Relaxed structures: V4TiC5

Biaxial strain was applied to V4TiC5 in the (0001) plane. Positive strain is tensile. Indices refer to the conventional cell of the ordered crystal (R-3m). On the cubic axes of the simpler crystal in which Ti and V aren't told apart, (0001) is of the type {111}. The atoms and the rest of the lattice relaxed, so that the only stress is the imposed one.

V4TiC5 (R-3m), relaxed in r2SCAN+D3(BJ):
{"group": "R-3m", "cell": {"a": 2.943, "c": 36.046}, "sites": [["C", "3b", 0, 0, 0.5], ["C", "6c", 0, 0, 0.1011], ["C", "6c", 0, 0, 0.2981], ["Ti", "3a", 0, 0, 0], ["V", "6c", 0, 0, 0.2004], ["V", "6c", 0, 0, 0.4019]]}

V4TiC5 (R-3m), -2% biaxial strain in the (0001) plane, relaxed in r2SCAN:
{"group": "R-3m", "cell": {"a": 2.896, "c": 36.602}, "sites": [["C", "3b", 0, 0, 0.5], ["C", "6c", 0, 0, 0.101], ["C", "6c", 0, 0, 0.298], ["Ti", "3a", 0, 0, 0], ["V", "6c", 0, 0, 0.2002], ["V", "6c", 0, 0, 0.4018]]}

V4TiC5 (R-3m), -2% biaxial strain in the (0001) plane, relaxed in PBEsol:
{"group": "R-3m", "cell": {"a": 2.875, "c": 36.408}, "sites": [["C", "3b", 0, 0, 0.5], ["C", "6c", 0, 0, 0.101], ["C", "6c", 0, 0, 0.298], ["Ti", "3a", 0, 0, 0], ["V", "6c", 0, 0, 0.2001], ["V", "6c", 0, 0, 0.4017]]}

V4TiC5 (R-3m), -2% biaxial strain in the (0001) plane, relaxed in r2SCAN+D3(BJ):
{"group": "R-3m", "cell": {"a": 2.884, "c": 36.458}, "sites": [["C", "3b", 0, 0, 0.5], ["C", "6c", 0, 0, 0.101], ["C", "6c", 0, 0, 0.2981], ["Ti", "3a", 0, 0, 0], ["V", "6c", 0, 0, 0.2002], ["V", "6c", 0, 0, 0.4017]]}

V4TiC5 (R-3m), -2% biaxial strain in the (0001) plane, relaxed in HSE06:
{"group": "R-3m", "cell": {"a": 2.875, "c": 36.228}, "sites": [["C", "3b", 0, 0, 0.5], ["C", "6c", 0, 0, 0.1012], ["C", "6c", 0, 0, 0.298], ["Ti", "3a", 0, 0, 0], ["V", "6c", 0, 0, 0.2006], ["V", "6c", 0, 0, 0.4021]]}

V4TiC5 (R-3m), -1% biaxial strain in the (0001) plane, relaxed in r2SCAN:
{"group": "R-3m", "cell": {"a": 2.926, "c": 36.394}, "sites": [["C", "3b", 0, 0, 0.5], ["C", "6c", 0, 0, 0.1011], ["C", "6c", 0, 0, 0.2981], ["Ti", "3a", 0, 0, 0], ["V", "6c", 0, 0, 0.2003], ["V", "6c", 0, 0, 0.4019]]}

V4TiC5 (R-3m), -1% biaxial strain in the (0001) plane, relaxed in PBEsol:
{"group": "R-3m", "cell": {"a": 2.905, "c": 36.183}, "sites": [["C", "3b", 0, 0, 0.5], ["C", "6c", 0, 0, 0.101], ["C", "6c", 0, 0, 0.298], ["Ti", "3a", 0, 0, 0], ["V", "6c", 0, 0, 0.2002], ["V", "6c", 0, 0, 0.4018]]}

V4TiC5 (R-3m), -1% biaxial strain in the (0001) plane, relaxed in r2SCAN+D3(BJ):
{"group": "R-3m", "cell": {"a": 2.913, "c": 36.249}, "sites": [["C", "3b", 0, 0, 0.5], ["C", "6c", 0, 0, 0.1011], ["C", "6c", 0, 0, 0.2981], ["Ti", "3a", 0, 0, 0], ["V", "6c", 0, 0, 0.2003], ["V", "6c", 0, 0, 0.4018]]}

V4TiC5 (R-3m), -1% biaxial strain in the (0001) plane, relaxed in HSE06:
{"group": "R-3m", "cell": {"a": 2.904, "c": 36.034}, "sites": [["C", "3b", 0, 0, 0.5], ["C", "6c", 0, 0, 0.1012], ["C", "6c", 0, 0, 0.298], ["Ti", "3a", 0, 0, 0], ["V", "6c", 0, 0, 0.2007], ["V", "6c", 0, 0, 0.4022]]}

V4TiC5 (R-3m), +1% biaxial strain in the (0001) plane, relaxed in r2SCAN:
{"group": "R-3m", "cell": {"a": 2.985, "c": 36.0}, "sites": [["C", "3b", 0, 0, 0.5], ["C", "6c", 0, 0, 0.1011], ["C", "6c", 0, 0, 0.2981], ["Ti", "3a", 0, 0, 0], ["V", "6c", 0, 0, 0.2005], ["V", "6c", 0, 0, 0.402]]}

V4TiC5 (R-3m), +1% biaxial strain in the (0001) plane, relaxed in PBEsol:
{"group": "R-3m", "cell": {"a": 2.963, "c": 35.746}, "sites": [["C", "3b", 0, 0, 0.5], ["C", "6c", 0, 0, 0.1011], ["C", "6c", 0, 0, 0.2981], ["Ti", "3a", 0, 0, 0], ["V", "6c", 0, 0, 0.2004], ["V", "6c", 0, 0, 0.402]]}

V4TiC5 (R-3m), +1% biaxial strain in the (0001) plane, relaxed in r2SCAN+D3(BJ):
{"group": "R-3m", "cell": {"a": 2.972, "c": 35.851}, "sites": [["C", "3b", 0, 0, 0.5], ["C", "6c", 0, 0, 0.1011], ["C", "6c", 0, 0, 0.2981], ["Ti", "3a", 0, 0, 0], ["V", "6c", 0, 0, 0.2005], ["V", "6c", 0, 0, 0.402]]}

V4TiC5 (R-3m), +1% biaxial strain in the (0001) plane, relaxed in HSE06:
{"group": "R-3m", "cell": {"a": 2.963, "c": 35.67}, "sites": [["C", "3b", 0, 0, 0.5], ["C", "6c", 0, 0, 0.1012], ["C", "6c", 0, 0, 0.298], ["Ti", "3a", 0, 0, 0], ["V", "6c", 0, 0, 0.2007], ["V", "6c", 0, 0, 0.4023]]}

V4TiC5 (R-3m), +2% biaxial strain in the (0001) plane, relaxed in r2SCAN:
{"group": "R-3m", "cell": {"a": 3.014, "c": 35.816}, "sites": [["C", "3b", 0, 0, 0.5], ["C", "6c", 0, 0, 0.1011], ["C", "6c", 0, 0, 0.2982], ["Ti", "3a", 0, 0, 0], ["V", "6c", 0, 0, 0.2006], ["V", "6c", 0, 0, 0.4021]]}

V4TiC5 (R-3m), +2% biaxial strain in the (0001) plane, relaxed in PBEsol:
{"group": "R-3m", "cell": {"a": 2.993, "c": 35.538}, "sites": [["C", "3b", 0, 0, 0.5], ["C", "6c", 0, 0, 0.1011], ["C", "6c", 0, 0, 0.2981], ["Ti", "3a", 0, 0, 0], ["V", "6c", 0, 0, 0.2004], ["V", "6c", 0, 0, 0.402]]}

V4TiC5 (R-3m), +2% biaxial strain in the (0001) plane, relaxed in r2SCAN+D3(BJ):
{"group": "R-3m", "cell": {"a": 3.002, "c": 35.664}, "sites": [["C", "3b", 0, 0, 0.5], ["C", "6c", 0, 0, 0.1011], ["C", "6c", 0, 0, 0.2982], ["Ti", "3a", 0, 0, 0], ["V", "6c", 0, 0, 0.2005], ["V", "6c", 0, 0, 0.402]]}

V4TiC5 (R-3m), +2% biaxial strain in the (0001) plane, relaxed in HSE06:
{"group": "R-3m", "cell": {"a": 2.992, "c": 35.486}, "sites": [["C", "3b", 0, 0, 0.5], ["C", "6c", 0, 0, 0.1012], ["C", "6c", 0, 0, 0.298], ["Ti", "3a", 0, 0, 0], ["V", "6c", 0, 0, 0.2006], ["V", "6c", 0, 0, 0.4023]]}

V4TiC5 (R-3m), +2% biaxial strain in the (0001) plane, other dimensions held, relaxed in r2SCAN:
{"group": "R-3m", "cell": {"a": 3.014, "c": 36.193}, "sites": [["C", "3b", 0, 0, 0.5], ["C", "6c", 0, 0, 0.1011], ["C", "6c", 0, 0, 0.2982], ["Ti", "3a", 0, 0, 0], ["V", "6c", 0, 0, 0.2006], ["V", "6c", 0, 0, 0.4021]]}

V4TiC5 (R-3m), +2% biaxial strain in the (0001) plane, other dimensions held, relaxed in PBEsol:
{"group": "R-3m", "cell": {"a": 2.993, "c": 35.962}, "sites": [["C", "3b", 0, 0, 0.5], ["C", "6c", 0, 0, 0.1011], ["C", "6c", 0, 0, 0.2981], ["Ti", "3a", 0, 0, 0], ["V", "6c", 0, 0, 0.2005], ["V", "6c", 0, 0, 0.402]]}

V4TiC5 (R-3m), +2% biaxial strain in the (0001) plane, other dimensions held, relaxed in r2SCAN+D3(BJ):
{"group": "R-3m", "cell": {"a": 3.002, "c": 36.046}, "sites": [["C", "3b", 0, 0, 0.5], ["C", "6c", 0, 0, 0.1011], ["C", "6c", 0, 0, 0.2982], ["Ti", "3a", 0, 0, 0], ["V", "6c", 0, 0, 0.2006], ["V", "6c", 0, 0, 0.402]]}

V4TiC5 (R-3m), +2% biaxial strain in the (0001) plane, other dimensions held, relaxed in HSE06:
{"group": "R-3m", "cell": {"a": 2.992, "c": 35.852}, "sites": [["C", "3b", 0, 0, 0.5], ["C", "6c", 0, 0, 0.1012], ["C", "6c", 0, 0, 0.298], ["Ti", "3a", 0, 0, 0], ["V", "6c", 0, 0, 0.2007], ["V", "6c", 0, 0, 0.4023]]}
